Relaxed structures: MgZnO2

A uniaxial stress strained MgZnO2 along [001]. Positive strain is tensile. Indices refer to the conventional cell of the ordered crystal (Cm). On the hexagonal axes of the simpler crystal in which Mg and Zn aren't told apart, [001] is of the type <10-11>. The atoms and the rest of the lattice relaxed, so that the only stress is the imposed one.

MgZnO2 (Cm), +1.5% uniaxial strain along [001], relaxed in PBE:
{"group": "Cm", "cell": {"a": 10.502, "b": 6.549, "c": 7.703, "beta": 131.95}, "sites": [["Mg", "2a", 0.1638, 0, 0.8324], ["Mg", "2a", 0.2475, 0, 0.5025], ["Mg", "4b", 0.4967, 0.2466, 0.9995], ["O", "2a", 0.3539, 0, 0.8332], ["O", "2a", 0.3601, 0.5, 0.8364], ["O", "2a", 0.4383, 0, 0.5027], ["O", "2a", 0.4413, 0.5, 0.503], ["O", "4b", 0.1058, 0.2484, 0.3321], ["O", "4b", 0.1879, 0.2488, 0.0001], ["Zn", "2a", 0.1662, 0.5, 0.8326], ["Zn", "2a", 0.2461, 0.5, 0.499], ["Zn", "4b", 0.4133, 0.2496, 0.3306]]}

MgZnO2 (Cm), +3% uniaxial strain along [001], relaxed in PBE:
{"group": "Cm", "cell": {"a": 10.554, "b": 6.518, "c": 7.663, "beta": 131.32}, "sites": [["Mg", "2a", 0.164, 0, 0.8315], ["Mg", "2a", 0.2476, 0, 0.5018], ["Mg", "4b", 0.4966, 0.2466, 0.999], ["O", "2a", 0.3537, 0, 0.833], ["O", "2a", 0.3596, 0.5, 0.8362], ["O", "2a", 0.439, 0, 0.5046], ["O", "2a", 0.4419, 0.5, 0.5051], ["O", "4b", 0.1054, 0.2484, 0.332], ["O", "4b", 0.1885, 0.2488, 0.002], ["Zn", "2a", 0.1659, 0.5, 0.8313], ["Zn", "2a", 0.2461, 0.5, 0.4985], ["Zn", "4b", 0.4129, 0.2497, 0.3293]]}

MgZnO2 (Cm), +4.5% uniaxial strain along [001], relaxed in PBE:
{"group": "Cm", "cell": {"a": 10.613, "b": 6.49, "c": 7.621, "beta": 130.73}, "sites": [["Mg", "2a", 0.1642, 0, 0.8307], ["Mg", "2a", 0.2478, 0, 0.5009], ["Mg", "4b", 0.4966, 0.2465, 0.9985], ["O", "2a", 0.3535, 0, 0.8328], ["O", "2a", 0.3591, 0.5, 0.8361], ["O", "2a", 0.4397, 0, 0.5063], ["O", "2a", 0.4424, 0.5, 0.5071], ["O", "4b", 0.105, 0.2483, 0.332], ["O", "4b", 0.189, 0.2487, 0.0038], ["Zn", "2a", 0.1656, 0.5, 0.83], ["Zn", "2a", 0.2461, 0.5, 0.4979], ["Zn", "4b", 0.4125, 0.2499, 0.3281]]}

MgZnO2 (Cm), +4.5% uniaxial strain along [001], other dimensions held, relaxed in PBE:
{"group": "Cm", "cell": {"a": 10.672, "b": 6.582, "c": 7.744, "beta": 131.12}, "sites": [["Mg", "2a", 0.1641, 0, 0.8314], ["Mg", "2a", 0.2477, 0, 0.5017], ["Mg", "4b", 0.4966, 0.2466, 0.999], ["O", "2a", 0.3537, 0, 0.8327], ["O", "2a", 0.3591, 0.5, 0.8355], ["O", "2a", 0.4393, 0, 0.5047], ["O", "2a", 0.4419, 0.5, 0.5053], ["O", "4b", 0.1052, 0.2485, 0.3317], ["O", "4b", 0.1889, 0.2488, 0.0025], ["Zn", "2a", 0.1658, 0.5, 0.8315], ["Zn", "2a", 0.2459, 0.5, 0.4984], ["Zn", "4b", 0.4129, 0.2499, 0.3295]]}
